Relaxed structures: Ag3Sn

Films of Ag3Sn with (0001) faces were cut to different thicknesses. Each has the bulk's composition, and bare surfaces. The in-plane lattice was held at the bulk's, and all atoms relaxed.

Ag3Sn (P63/mmc), relaxed in WC (SIESTA):
{"group": "P6_3/mmc", "cell": {"a": 5.98, "c": 4.812}, "sites": [["Ag", "6h", 0.1628, 0.3255, 0.75], ["Sn", "2c", "1/3", "2/3", 0.25]]}

The (0001) surface of Ag3Sn (P63/mmc), 4.7 Å film, relaxed in r2SCAN (VASP):
8
Lattice="6.016 0 0 -3.008 5.21 0 0 0 15.3736" pbc="T T F"
Ag 0 1.709 6.484
Sn 3.008 1.737 6.529
Ag -1.528 4.356 6.484
Ag 1.528 4.356 6.484
Sn 0 3.473 8.844
Ag 1.48 0.854 8.89
Ag 4.536 0.854 8.89
Ag 3.008 3.501 8.89

The (0001) surface of Ag3Sn (P63/mmc), 4.7 Å film, relaxed in PBEsol (VASP):
8
Lattice="5.934 0 0 -2.967 5.139 0 0 0 15.3736" pbc="T T F"
Ag 0 1.689 6.496
Sn 2.967 1.713 6.529
Ag -1.504 4.295 6.496
Ag 1.504 4.295 6.496
Sn 0 3.426 8.845
Ag 1.463 0.845 8.878
Ag 4.471 0.845 8.878
Ag 2.967 3.45 8.878

The (0001) surface of Ag3Sn (P63/mmc), 4.7 Å film, relaxed in WC (SIESTA):
8
Lattice="5.9803 0 0 -2.9902 5.1791 0 0 0 15.3736" pbc="T T F"
Ag 0 1.699 6.476
Sn 2.99 1.726 6.503
Ag -1.519 4.33 6.476
Ag 1.519 4.33 6.476
Ag 1.471 0.85 8.897
Ag 4.509 0.85 8.897
Sn 0 3.453 8.87
Ag 2.99 3.48 8.897

The (0001) surface of Ag3Sn (P63/mmc), 7.1 Å film, relaxed in r2SCAN (VASP):
12
Lattice="6.016 0 0 -3.008 5.21 0 0 0 17.7472" pbc="T T F"
Sn 3.008 1.737 6.378
Ag 0 1.712 6.476
Ag -1.526 4.354 6.476
Ag 1.526 4.354 6.476
Ag 1.506 0.87 8.874
Ag 4.51 0.87 8.874
Sn 0 3.473 8.874
Ag 3.008 3.471 8.874
Ag 0 1.712 11.271
Ag -1.526 4.354 11.271
Ag 1.526 4.354 11.271
Sn 3.008 1.737 11.369

The (0001) surface of Ag3Sn (P63/mmc), 7.1 Å film, relaxed in PBEsol (VASP):
12
Lattice="5.934 0 0 -2.967 5.139 0 0 0 17.7472" pbc="T T F"
Sn 2.967 1.713 6.415
Ag 0 1.694 6.499
Ag -1.5 4.292 6.499
Ag 1.5 4.292 6.499
Ag 1.481 0.855 8.874
Ag 4.453 0.855 8.874
Sn 0 3.426 8.874
Ag 2.967 3.429 8.874
Ag 0 1.694 11.248
Ag -1.5 4.292 11.248
Ag 1.5 4.292 11.248
Sn 2.967 1.713 11.332

The (0001) surface of Ag3Sn (P63/mmc), 7.1 Å film, relaxed in WC (SIESTA):
12
Lattice="5.9803 0 0 -2.9902 5.1791 0 0 0 17.7472" pbc="T T F"
Sn 2.99 1.726 6.377
Ag 0 1.702 6.475
Ag -1.517 4.328 6.475
Ag 1.517 4.328 6.475
Ag 1.492 0.862 8.874
Ag 4.488 0.862 8.874
Sn 0 3.453 8.874
Ag 2.99 3.456 8.874
Ag 0 1.702 11.273
Ag -1.517 4.328 11.273
Ag 1.517 4.328 11.273
Sn 2.99 1.726 11.37

The (0001) surface of Ag3Sn (P63/mmc), 9.5 Å film, relaxed in PBEsol (VASP):
16
Lattice="5.934 0 0 -2.967 5.139 0 0 0 20.1207" pbc="T T F"
Ag 0 1.676 6.513
Sn 2.967 1.713 6.463
Ag -1.515 4.301 6.513
Ag 1.515 4.301 6.513
Sn 0 3.426 8.808
Ag 1.478 0.854 8.898
Ag 4.456 0.854 8.898
Ag 2.967 3.432 8.898
Ag 0 1.707 11.223
Ag -1.489 4.285 11.223
Ag 1.489 4.285 11.223
Sn 2.967 1.713 11.313
Ag 1.452 0.838 13.607
Ag 4.482 0.838 13.607
Ag 2.967 3.463 13.607
Sn 0 3.426 13.658

The (0001) surface of Ag3Sn (P63/mmc), 9.5 Å film, relaxed in WC (SIESTA):
16
Lattice="5.9803 0 0 -2.9902 5.1791 0 0 0 20.1207" pbc="T T F"
Sn 2.99 1.726 6.416
Ag 0 1.69 6.473
Ag -1.526 4.334 6.473
Ag 1.526 4.334 6.473
Sn 0 3.453 8.808
Ag 1.483 0.856 8.877
Ag 4.498 0.856 8.877
Ag 2.99 3.467 8.877
Ag 0 1.712 11.244
Ag -1.507 4.323 11.244
Ag 1.507 4.323 11.244
Sn 2.99 1.726 11.313
Ag 1.464 0.845 13.648
Ag 4.516 0.845 13.648
Ag 2.99 3.489 13.648
Sn 0 3.453 13.705
